Relaxed structures: SnSi2C3

Sheets with different numbers of (001) layers were taken from layered SnSi2C3, stacked as in the bulk. Indices refer to the conventional cell of the ordered crystal (Imm2). Each sheet stands free in vacuum, and its atoms and in-plane lattice relaxed.

SnSi2C3 (Imm2), relaxed in rev-vdW-DF2 (VASP):
{"group": "Imm2", "cell": {"a": 2.81, "b": 3.135, "c": 19.449}, "sites": [["C", "2a", 0, 0, 0.1225], ["C", "2b", 0, 0.5, 0.5792], ["C", "2b", 0, 0.5, 0.9625], ["Si", "2a", 0, 0, 0.5187], ["Si", "2b", 0, 0.5, 0.1844], ["Sn", "2a", 0, 0, 0.8827]]}

SnSi2C3 (Imm2), relaxed in LDA (CP2K):
{"group": "Imm2", "cell": {"a": 2.762, "b": 3.117, "c": 19.061}, "sites": [["C", "2a", 0, 0, 0.1225], ["C", "2b", 0, 0.5, 0.5791], ["C", "2b", 0, 0.5, 0.9613], ["Si", "2a", 0, 0, 0.5184], ["Si", "2b", 0, 0.5, 0.1846], ["Sn", "2a", 0, 0, 0.8842]]}

A sheet of SnSi2C3 (Imm2), 1 layer, relaxed in rev-vdW-DF2 (VASP):
6
Lattice="2.8091 0 0 0 3.152 0 0 0 18.8554" pbc="T T F"
Sn 0 0 6.519
C 0 1.576 8.046
Si 1.405 1.576 9.149
C 1.405 0 10.306
C 0 0 11.161
Si 0 1.576 12.336

A sheet of SnSi2C3 (Imm2), 1 layer, relaxed in LDA (CP2K):
6
Lattice="2.7569 0 0 0 3.1307 0 0 0 18.8554" pbc="T T F"
Sn 0 0 6.608
C 0 1.565 8.05
Si 1.378 1.565 9.148
C 1.378 0 10.288
C 0 0 11.129
Si 0 1.565 12.294

A sheet of SnSi2C3 (Imm2), 2 layers, relaxed in rev-vdW-DF2 (VASP):
12
Lattice="2.8104 0 0 0 3.1488 0 0 0 28.9724" pbc="T T F"
Sn 0 0 6.735
C 0 1.574 8.266
Si 1.405 1.574 9.367
C 1.405 0 10.528
C 0 0 11.379
Si 0 1.574 12.563
Sn 1.405 1.574 16.406
C 1.405 0 17.944
Si 0 0 19.043
C 0 1.574 20.207
C 1.405 1.574 21.058
Si 1.405 0 22.239

A sheet of SnSi2C3 (Imm2), 2 layers, relaxed in LDA (CP2K):
12
Lattice="2.7586 0 0 0 3.13 0 0 0 28.9724" pbc="T T F"
Sn 0 0 6.904
C 0 1.565 8.349
Si 1.379 1.565 9.446
C 1.379 0 10.588
C 0 0 11.425
Si 0 1.565 12.593
Sn 1.379 1.565 16.419
C 1.379 0 17.871
Si 0 0 18.966
C 0 1.565 20.111
C 1.379 1.565 20.948
Si 1.379 0 22.116
